Relaxed structures: TiMo2CN2

In TiMo2CN2, every Mo atom was replaced by V, Nb or Ru. Each began in the structure of TiMo2CN2, and the atoms and the lattice relaxed within its symmetry.

TiMo2CN2 (Cm), relaxed in TM (VASP):
{"group": "Cm", "cell": {"a": 7.482, "b": 2.871, "c": 5.712, "beta": 102.49}, "sites": [["C", "2a", 0.0564, 0, 0.3927], ["Mo", "2a", 0.1679, 0.5, 0.6655], ["Mo", "2a", 0.3316, 0, 0.3316], ["N", "2a", 0.2244, 0.5, 0.0546], ["N", "2a", 0.3866, 0, 0.7209], ["Ti", "2a", 0.4998, 0.5, 0.0014]]}

TiMo2CN2 (Cm), relaxed in r2SCAN (our DFT code):
{"group": "Cm", "cell": {"a": 7.476, "b": 2.876, "c": 5.711, "beta": 102.65}, "sites": [["C", "2a", 0.0566, 0, 0.3931], ["Mo", "2a", 0.168, 0.5, 0.6659], ["Mo", "2a", 0.3316, 0, 0.3312], ["N", "2a", 0.2245, 0.5, 0.0546], ["N", "2a", 0.3863, 0, 0.7206], ["Ti", "2a", 0.4997, 0.5, 0.0013]]}

TiMo2CN2 (Cm), relaxed in HSE06 (our DFT code):
{"group": "Cm", "cell": {"a": 7.429, "b": 2.854, "c": 5.675, "beta": 102.58}, "sites": [["C", "2a", 0.0569, 0, 0.3934], ["Mo", "2a", 0.168, 0.5, 0.6658], ["Mo", "2a", 0.3315, 0, 0.3312], ["N", "2a", 0.2248, 0.5, 0.0549], ["N", "2a", 0.3859, 0, 0.7193], ["Ti", "2a", 0.4996, 0.5, 0.002]]}

TiMo2CN2 (Cm), relaxed in HSEsol (our DFT code):
{"group": "Cm", "cell": {"a": 7.39, "b": 2.839, "c": 5.643, "beta": 102.54}, "sites": [["C", "2a", 0.0567, 0, 0.3932], ["Mo", "2a", 0.168, 0.5, 0.6663], ["Mo", "2a", 0.3315, 0, 0.3311], ["N", "2a", 0.2247, 0.5, 0.0549], ["N", "2a", 0.3861, 0, 0.7196], ["Ti", "2a", 0.4996, 0.5, 0.0016]]}

TiV2CN2 (Cm), relaxed in r2SCAN (our DFT code):
{"group": "Cm", "cell": {"a": 7.2, "b": 2.823, "c": 5.565, "beta": 104.04}, "sites": [["C", "2a", 0.0518, 0, 0.3949], ["N", "2a", 0.2261, 0.5, 0.0572], ["N", "2a", 0.3878, 0, 0.7165], ["Ti", "2a", 0.0036, 0, 0.9955], ["V", "2a", 0.1676, 0.5, 0.6572], ["V", "2a", 0.3297, 0, 0.3454]]}

TiV2CN2 (Cm), relaxed in HSE06 (our DFT code):
{"group": "Cm", "cell": {"a": 7.129, "b": 2.809, "c": 5.54, "beta": 103.84}, "sites": [["C", "2a", 0.0494, 0, 0.3934], ["N", "2a", 0.2272, 0.5, 0.0591], ["N", "2a", 0.3878, 0, 0.7163], ["Ti", "2a", 0.0074, 0, 0.9908], ["V", "2a", 0.1678, 0.5, 0.6574], ["V", "2a", 0.3271, 0, 0.3496]]}

TiV2CN2 (Cm), relaxed in HSEsol (our DFT code):
{"group": "Cm", "cell": {"a": 7.089, "b": 2.789, "c": 5.501, "beta": 103.79}, "sites": [["C", "2a", 0.0495, 0, 0.3937], ["N", "2a", 0.2275, 0.5, 0.0592], ["N", "2a", 0.3877, 0, 0.716], ["Ti", "2a", 0.0068, 0, 0.9914], ["V", "2a", 0.1679, 0.5, 0.6578], ["V", "2a", 0.3273, 0, 0.3485]]}

TiNb2CN2 (Cm), relaxed in TM (VASP):
{"group": "Cm", "cell": {"a": 7.613, "b": 2.964, "c": 5.848, "beta": 103.67}, "sites": [["C", "2a", 0.0532, 0, 0.3881], ["N", "2a", 0.2222, 0.5, 0.0525], ["N", "2a", 0.3911, 0, 0.7274], ["Nb", "2a", 0.1673, 0.5, 0.6686], ["Nb", "2a", 0.3308, 0, 0.3323], ["Ti", "2a", 0.0021, 0, 0.9977]]}

TiNb2CN2 (Cm), relaxed in r2SCAN (our DFT code):
{"group": "Cm", "cell": {"a": 7.632, "b": 2.972, "c": 5.857, "beta": 104.04}, "sites": [["C", "2a", 0.0524, 0, 0.3865], ["N", "2a", 0.2217, 0.5, 0.0528], ["N", "2a", 0.3917, 0, 0.729], ["Nb", "2a", 0.1676, 0.5, 0.6691], ["Nb", "2a", 0.3296, 0, 0.3335], ["Ti", "2a", 0.0037, 0, 0.9957]]}

TiNb2CN2 (Cm), relaxed in HSE06 (our DFT code):
{"group": "Cm", "cell": {"a": 7.608, "b": 2.96, "c": 5.82, "beta": 104.19}, "sites": [["C", "2a", 0.0511, 0, 0.3852], ["N", "2a", 0.2203, 0.5, 0.0548], ["N", "2a", 0.3921, 0, 0.7292], ["Nb", "2a", 0.1676, 0.5, 0.6695], ["Nb", "2a", 0.328, 0, 0.336], ["Ti", "2a", 0.0076, 0, 0.992]]}

TiNb2CN2 (Cm), relaxed in HSEsol (our DFT code):
{"group": "Cm", "cell": {"a": 7.559, "b": 2.941, "c": 5.786, "beta": 104.09}, "sites": [["C", "2a", 0.0516, 0, 0.3854], ["N", "2a", 0.2209, 0.5, 0.0543], ["N", "2a", 0.3919, 0, 0.7292], ["Nb", "2a", 0.1677, 0.5, 0.6698], ["Nb", "2a", 0.3285, 0, 0.3347], ["Ti", "2a", 0.0061, 0, 0.9932]]}

TiRu2CN2 (Cm), relaxed in r2SCAN (our DFT code):
{"group": "Cm", "cell": {"a": 5.734, "b": 2.933, "c": 7.412, "beta": 96.61}, "sites": [["C", "2a", 0.0943, 0, 0.4174], ["N", "2a", 0.1818, 0.5, 0.0772], ["N", "2a", 0.3749, 0, 0.7676], ["Ru", "2a", 0.1615, 0.5, 0.6306], ["Ru", "2a", 0.3917, 0, 0.3069], ["Ti", "2a", 0.4624, 0.5, 0.9669]]}

TiRu2CN2 (Cm), relaxed in HSE06 (our DFT code) (doubtful: it relaxed to a cell whose proportions differ from the given one's by over 8%):
{"group": "Cm", "cell": {"a": 5.585, "b": 3.001, "c": 7.333, "beta": 97.86}, "sites": [["C", "2a", 0.071, 0, 0.4134], ["N", "2a", 0.2036, 0.5, 0.077], ["N", "2a", 0.3653, 0, 0.7692], ["Ru", "2a", 0.1591, 0.5, 0.6335], ["Ru", "2a", 0.3836, 0, 0.3095], ["Ti", "2a", 0.484, 0.5, 0.9642]]}

TiRu2CN2 (Cm), relaxed in HSEsol (our DFT code) (doubtful: it relaxed to a cell whose proportions differ from the given one's by over 8%):
{"group": "Cm", "cell": {"a": 5.569, "b": 2.986, "c": 7.195, "beta": 97.46}, "sites": [["C", "2a", 0.073, 0, 0.414], ["N", "2a", 0.2023, 0.5, 0.0796], ["N", "2a", 0.3637, 0, 0.7694], ["Ru", "2a", 0.1576, 0.5, 0.6321], ["Ru", "2a", 0.3848, 0, 0.3061], ["Ti", "2a", 0.4852, 0.5, 0.9656]]}

TiRu2CN2 (Cm), held on the lattice of TiMo2CN2, relaxed in PBEsol (our DFT code):
{"group": "Cm", "cell": {"a": 7.433, "b": 2.857, "c": 5.677, "beta": 102.62}, "sites": [["C", "2a", 0.0533, 0, 0.3893], ["N", "2a", 0.2166, 0.5, 0.0413], ["N", "2a", 0.401, 0, 0.7358], ["Ru", "2a", 0.1605, 0.5, 0.663], ["Ru", "2a", 0.3369, 0, 0.3421], ["Ti", "2a", 0.4985, 0.5, 0.9951]]}

TiRu2CN2 (Cm), held on the lattice of TiMo2CN2, relaxed in r2SCAN (our DFT code):
{"group": "Cm", "cell": {"a": 7.476, "b": 2.876, "c": 5.711, "beta": 102.65}, "sites": [["C", "2a", 0.0529, 0, 0.3896], ["N", "2a", 0.2159, 0.5, 0.0396], ["N", "2a", 0.402, 0, 0.7377], ["Ru", "2a", 0.1595, 0.5, 0.6625], ["Ru", "2a", 0.3378, 0, 0.3425], ["Ti", "2a", 0.4985, 0.5, 0.9948]]}

TiRu2CN2 (Cm), held on the lattice of TiMo2CN2, relaxed in HSE06 (our DFT code):
{"group": "Cm", "cell": {"a": 7.429, "b": 2.854, "c": 5.675, "beta": 102.58}, "sites": [["C", "2a", 0.0538, 0, 0.3919], ["N", "2a", 0.2123, 0.5, 0.0331], ["N", "2a", 0.4041, 0, 0.7348], ["Ru", "2a", 0.16, 0.5, 0.6631], ["Ru", "2a", 0.3375, 0, 0.3493], ["Ti", "2a", 0.4989, 0.5, 0.9945]]}

TiRu2CN2 (Cm), held on the lattice of TiMo2CN2, relaxed in HSEsol (our DFT code):
{"group": "Cm", "cell": {"a": 7.39, "b": 2.839, "c": 5.643, "beta": 102.54}, "sites": [["C", "2a", 0.0535, 0, 0.3913], ["N", "2a", 0.2134, 0.5, 0.0353], ["N", "2a", 0.4035, 0, 0.735], ["Ru", "2a", 0.1601, 0.5, 0.6635], ["Ru", "2a", 0.3374, 0, 0.3471], ["Ti", "2a", 0.4987, 0.5, 0.9944]]}
